Relaxed structures: Mg2Hg4SSe5

Biaxial strain was applied to Mg2Hg4SSe5 in the (0001) plane. Positive strain is tensile. Indices refer to the conventional cell of the ordered crystal (P3m1). The atoms and the rest of the lattice relaxed, so that the only stress is the imposed one.

Mg2Hg4SSe5 (P3m1), relaxed in r2SCAN-L (VASP):
{"group": "P3m1", "cell": {"a": 4.312, "c": 21.104}, "sites": [["Hg", "1b", "1/3", "2/3", 0.0119], ["Hg", "1b", "1/3", "2/3", 0.661], ["Hg", "1c", "2/3", "1/3", 0.4854], ["Hg", "1c", "2/3", "1/3", 0.8364], ["Mg", "1b", "1/3", "2/3", 0.3318], ["Mg", "1c", "2/3", "1/3", 0.1746], ["S", "1b", "1/3", "2/3", 0.4476], ["Se", "1b", "1/3", "2/3", 0.1399], ["Se", "1b", "1/3", "2/3", 0.789], ["Se", "1c", "2/3", "1/3", 0.2961], ["Se", "1c", "2/3", "1/3", 0.614], ["Se", "1c", "2/3", "1/3", 0.9641]]}

Mg2Hg4SSe5 (P3m1), -1% biaxial strain in the (0001) plane, relaxed in r2SCAN (VASP):
{"group": "P3m1", "cell": {"a": 4.253, "c": 21.161}, "sites": [["Hg", "1b", "1/3", "2/3", 0.0102], ["Hg", "1b", "1/3", "2/3", 0.6624], ["Hg", "1c", "2/3", "1/3", 0.4884], ["Hg", "1c", "2/3", "1/3", 0.8362], ["Mg", "1b", "1/3", "2/3", 0.3338], ["Mg", "1c", "2/3", "1/3", 0.1738], ["S", "1b", "1/3", "2/3", 0.4496], ["Se", "1b", "1/3", "2/3", 0.1365], ["Se", "1b", "1/3", "2/3", 0.7884], ["Se", "1c", "2/3", "1/3", 0.2953], ["Se", "1c", "2/3", "1/3", 0.615], ["Se", "1c", "2/3", "1/3", 0.9621]]}

Mg2Hg4SSe5 (P3m1), -1% biaxial strain in the (0001) plane, relaxed in PBEsol (Quantum ESPRESSO):
{"group": "P3m1", "cell": {"a": 4.232, "c": 20.986}, "sites": [["Hg", "1b", "1/3", "2/3", 0.0089], ["Hg", "1b", "1/3", "2/3", 0.6623], ["Hg", "1c", "2/3", "1/3", 0.4887], ["Hg", "1c", "2/3", "1/3", 0.8355], ["Mg", "1b", "1/3", "2/3", 0.3349], ["Mg", "1c", "2/3", "1/3", 0.1732], ["S", "1b", "1/3", "2/3", 0.4518], ["Se", "1b", "1/3", "2/3", 0.135], ["Se", "1b", "1/3", "2/3", 0.7884], ["Se", "1c", "2/3", "1/3", 0.2957], ["Se", "1c", "2/3", "1/3", 0.6157], ["Se", "1c", "2/3", "1/3", 0.9614]]}

Mg2Hg4SSe5 (P3m1), -1% biaxial strain in the (0001) plane, relaxed in r2SCAN-L (VASP):
{"group": "P3m1", "cell": {"a": 4.269, "c": 21.304}, "sites": [["Hg", "1b", "1/3", "2/3", 0.0126], ["Hg", "1b", "1/3", "2/3", 0.6621], ["Hg", "1c", "2/3", "1/3", 0.4864], ["Hg", "1c", "2/3", "1/3", 0.8373], ["Mg", "1b", "1/3", "2/3", 0.3325], ["Mg", "1c", "2/3", "1/3", 0.1748], ["S", "1b", "1/3", "2/3", 0.447], ["Se", "1b", "1/3", "2/3", 0.1389], ["Se", "1b", "1/3", "2/3", 0.7883], ["Se", "1c", "2/3", "1/3", 0.2952], ["Se", "1c", "2/3", "1/3", 0.6133], ["Se", "1c", "2/3", "1/3", 0.9632]]}

Mg2Hg4SSe5 (P3m1), -2% biaxial strain in the (0001) plane, relaxed in r2SCAN (VASP):
{"group": "P3m1", "cell": {"a": 4.21, "c": 21.353}, "sites": [["Hg", "1b", "1/3", "2/3", 0.0111], ["Hg", "1b", "1/3", "2/3", 0.6634], ["Hg", "1c", "2/3", "1/3", 0.4893], ["Hg", "1c", "2/3", "1/3", 0.8372], ["Mg", "1b", "1/3", "2/3", 0.3343], ["Mg", "1c", "2/3", "1/3", 0.1743], ["S", "1b", "1/3", "2/3", 0.4488], ["Se", "1b", "1/3", "2/3", 0.1357], ["Se", "1b", "1/3", "2/3", 0.7877], ["Se", "1c", "2/3", "1/3", 0.2944], ["Se", "1c", "2/3", "1/3", 0.6143], ["Se", "1c", "2/3", "1/3", 0.9614]]}

Mg2Hg4SSe5 (P3m1), -2% biaxial strain in the (0001) plane, relaxed in PBEsol (Quantum ESPRESSO):
{"group": "P3m1", "cell": {"a": 4.189, "c": 21.187}, "sites": [["Hg", "1b", "1/3", "2/3", 0.0097], ["Hg", "1b", "1/3", "2/3", 0.6633], ["Hg", "1c", "2/3", "1/3", 0.4897], ["Hg", "1c", "2/3", "1/3", 0.8364], ["Mg", "1b", "1/3", "2/3", 0.3355], ["Mg", "1c", "2/3", "1/3", 0.1737], ["S", "1b", "1/3", "2/3", 0.451], ["Se", "1b", "1/3", "2/3", 0.1341], ["Se", "1b", "1/3", "2/3", 0.7877], ["Se", "1c", "2/3", "1/3", 0.2948], ["Se", "1c", "2/3", "1/3", 0.6151], ["Se", "1c", "2/3", "1/3", 0.9606]]}

Mg2Hg4SSe5 (P3m1), -2% biaxial strain in the (0001) plane, relaxed in r2SCAN-L (VASP):
{"group": "P3m1", "cell": {"a": 4.226, "c": 21.506}, "sites": [["Hg", "1b", "1/3", "2/3", 0.0134], ["Hg", "1b", "1/3", "2/3", 0.6631], ["Hg", "1c", "2/3", "1/3", 0.4874], ["Hg", "1c", "2/3", "1/3", 0.8383], ["Mg", "1b", "1/3", "2/3", 0.333], ["Mg", "1c", "2/3", "1/3", 0.1754], ["S", "1b", "1/3", "2/3", 0.4462], ["Se", "1b", "1/3", "2/3", 0.1381], ["Se", "1b", "1/3", "2/3", 0.7875], ["Se", "1c", "2/3", "1/3", 0.2944], ["Se", "1c", "2/3", "1/3", 0.6126], ["Se", "1c", "2/3", "1/3", 0.9625]]}

Mg2Hg4SSe5 (P3m1), -3% biaxial strain in the (0001) plane, relaxed in r2SCAN (VASP):
{"group": "P3m1", "cell": {"a": 4.167, "c": 21.548}, "sites": [["Hg", "1b", "1/3", "2/3", 0.012], ["Hg", "1b", "1/3", "2/3", 0.6644], ["Hg", "1c", "2/3", "1/3", 0.4901], ["Hg", "1c", "2/3", "1/3", 0.8382], ["Mg", "1b", "1/3", "2/3", 0.3347], ["Mg", "1c", "2/3", "1/3", 0.1747], ["S", "1b", "1/3", "2/3", 0.4479], ["Se", "1b", "1/3", "2/3", 0.1349], ["Se", "1b", "1/3", "2/3", 0.787], ["Se", "1c", "2/3", "1/3", 0.2936], ["Se", "1c", "2/3", "1/3", 0.6135], ["Se", "1c", "2/3", "1/3", 0.9606]]}

Mg2Hg4SSe5 (P3m1), -3% biaxial strain in the (0001) plane, relaxed in PBEsol (Quantum ESPRESSO):
{"group": "P3m1", "cell": {"a": 4.147, "c": 21.386}, "sites": [["Hg", "1b", "1/3", "2/3", 0.0105], ["Hg", "1b", "1/3", "2/3", 0.6644], ["Hg", "1c", "2/3", "1/3", 0.4908], ["Hg", "1c", "2/3", "1/3", 0.8374], ["Mg", "1b", "1/3", "2/3", 0.3359], ["Mg", "1c", "2/3", "1/3", 0.1742], ["S", "1b", "1/3", "2/3", 0.4502], ["Se", "1b", "1/3", "2/3", 0.1332], ["Se", "1b", "1/3", "2/3", 0.787], ["Se", "1c", "2/3", "1/3", 0.2939], ["Se", "1c", "2/3", "1/3", 0.6143], ["Se", "1c", "2/3", "1/3", 0.9599]]}

Mg2Hg4SSe5 (P3m1), -3% biaxial strain in the (0001) plane, relaxed in r2SCAN-L (VASP):
{"group": "P3m1", "cell": {"a": 4.183, "c": 21.705}, "sites": [["Hg", "1b", "1/3", "2/3", 0.0142], ["Hg", "1b", "1/3", "2/3", 0.6638], ["Hg", "1c", "2/3", "1/3", 0.4884], ["Hg", "1c", "2/3", "1/3", 0.839], ["Mg", "1b", "1/3", "2/3", 0.3338], ["Mg", "1c", "2/3", "1/3", 0.1761], ["S", "1b", "1/3", "2/3", 0.4455], ["Se", "1b", "1/3", "2/3", 0.1373], ["Se", "1b", "1/3", "2/3", 0.7865], ["Se", "1c", "2/3", "1/3", 0.2938], ["Se", "1c", "2/3", "1/3", 0.6117], ["Se", "1c", "2/3", "1/3", 0.9616]]}

Mg2Hg4SSe5 (P3m1), -3% biaxial strain in the (0001) plane, other dimensions held, relaxed in r2SCAN (VASP):
{"group": "P3m1", "cell": {"a": 4.167, "c": 20.973}, "sites": [["Hg", "1b", "1/3", "2/3", 0.0116], ["Hg", "1b", "1/3", "2/3", 0.6631], ["Hg", "1c", "2/3", "1/3", 0.4886], ["Hg", "1c", "2/3", "1/3", 0.8372], ["Mg", "1b", "1/3", "2/3", 0.3335], ["Mg", "1c", "2/3", "1/3", 0.1742], ["S", "1b", "1/3", "2/3", 0.4484], ["Se", "1b", "1/3", "2/3", 0.1366], ["Se", "1b", "1/3", "2/3", 0.7878], ["Se", "1c", "2/3", "1/3", 0.2947], ["Se", "1c", "2/3", "1/3", 0.6139], ["Se", "1c", "2/3", "1/3", 0.9619]]}

Mg2Hg4SSe5 (P3m1), -3% biaxial strain in the (0001) plane, other dimensions held, relaxed in PBEsol (Quantum ESPRESSO):
{"group": "P3m1", "cell": {"a": 4.147, "c": 20.79}, "sites": [["Hg", "1b", "1/3", "2/3", 0.0104], ["Hg", "1b", "1/3", "2/3", 0.6628], ["Hg", "1c", "2/3", "1/3", 0.4886], ["Hg", "1c", "2/3", "1/3", 0.8365], ["Mg", "1b", "1/3", "2/3", 0.3347], ["Mg", "1c", "2/3", "1/3", 0.1739], ["S", "1b", "1/3", "2/3", 0.4507], ["Se", "1b", "1/3", "2/3", 0.1354], ["Se", "1b", "1/3", "2/3", 0.7877], ["Se", "1c", "2/3", "1/3", 0.2952], ["Se", "1c", "2/3", "1/3", 0.6145], ["Se", "1c", "2/3", "1/3", 0.9612]]}

Mg2Hg4SSe5 (P3m1), -3% biaxial strain in the (0001) plane, other dimensions held, relaxed in r2SCAN-L (VASP):
{"group": "P3m1", "cell": {"a": 4.183, "c": 21.104}, "sites": [["Hg", "1b", "1/3", "2/3", 0.0139], ["Hg", "1b", "1/3", "2/3", 0.6628], ["Hg", "1c", "2/3", "1/3", 0.4865], ["Hg", "1c", "2/3", "1/3", 0.8383], ["Mg", "1b", "1/3", "2/3", 0.3322], ["Mg", "1c", "2/3", "1/3", 0.1754], ["S", "1b", "1/3", "2/3", 0.446], ["Se", "1b", "1/3", "2/3", 0.1391], ["Se", "1b", "1/3", "2/3", 0.7876], ["Se", "1c", "2/3", "1/3", 0.2947], ["Se", "1c", "2/3", "1/3", 0.6122], ["Se", "1c", "2/3", "1/3", 0.963]]}
